Crystal record: Mo2PtRh (Cmmm)

This crystal was derived from Mo2IrRh (Cmmm) by replacing Ir by Pt.

The geometry is from r2SCAN (our DFT code, 500 eV cutoff) under symmetry constraints. Values from the hybrid HSE06 (our DFT code) follow a separate relaxation.

Computing times, on virtual CPUs of a shared AMD EPYC server
Method | k-points | One run
r2SCAN (our DFT code) | 8×8×14 | 56 s on 1 CPU
SCAN (VASP) | 8×8×14 | not given
MS-PBEl (VASP) | 8×8×14 | not given
HISS (our DFT code) | 7×7×11 | 38 s on 4 CPUs
HSE06 (our DFT code) | 7×7×11 | 41 s on 4 CPUs
One run is the wall time to compute the 4-atom cell from scratch, at fixed geometry with those k-points, plus any analysis of its bands, orbitals and charges, which differs between methods.

The plasma energy is the unscreened one, from the bands' slopes on the Fermi surface, which was sampled on a fine grid of its own, and not on the k-mesh. It is not the plasmon's energy, which is shifted by transitions between bands. Among metals that have been measured, Drude fits to optical data mostly come within 10% of such values for simple and noble metals. They are up to about 40% lower for transition metals and their compounds, and lower still for strongly correlated ones. The mean over directions is a root mean square. Spin-orbit coupling can matter with Pt: in tests on metals with 5d elements, it lowered the plasma energy by 5% typically and 17% at most. The product ρλ of resistivity and mean free path follows from the Fermi surface alone, which was sampled on a fine grid of its own, and not on the k-mesh. It assumes one mean free path λ for all electrons, and gives neither ρ nor λ by itself. The smaller it is, the less resistivity a thin film's or wire's surfaces add. As a guide to real films it is rough: among metals that have been measured, fits to resistivity against thickness match it for some, and are larger for most, at times tenfold. The mean over directions is a harmonic one. Spin-orbit coupling can matter with Pt: in tests on W and Pt, it raised ρλ by 10 to 25%. HSE06 tends to make a metal's bands too wide and its moments too large, so a GGA is often nearer to measurement.

The crystal is orthorhombic, Cmmm (No. 65), with a = 5.425 Å, b = 8.052 Å, c = 2.713 Å. Its sites are Mo 4e (1/4, 1/4, 0); Rh 2c (0, 1/2, 1/2); Pt 2d (0, 0, 1/2).

At 0 K, PBEsol in our DFT code finds an imaginary vibration in a supercell of 180 atoms, which may only come from too few k-points, though PBEsol in the program VASP finds no imaginary vibration at the zone centre.

Formation energy (eV/atom): r2SCAN gives −0.245, HSE06 gives −0.273
Volume per atom (Å³): r2SCAN gives 14.81, HSE06 gives 14.57
Drude plasma energy (mean over directions), in eV: r2SCAN gives 6.69
Resistivity times mean free path, ρλ (mean over directions), in 10⁻¹⁶ Ω m²: r2SCAN gives 7.56

It has no band gap in r2SCAN. It has none in HISS or HSE06 either.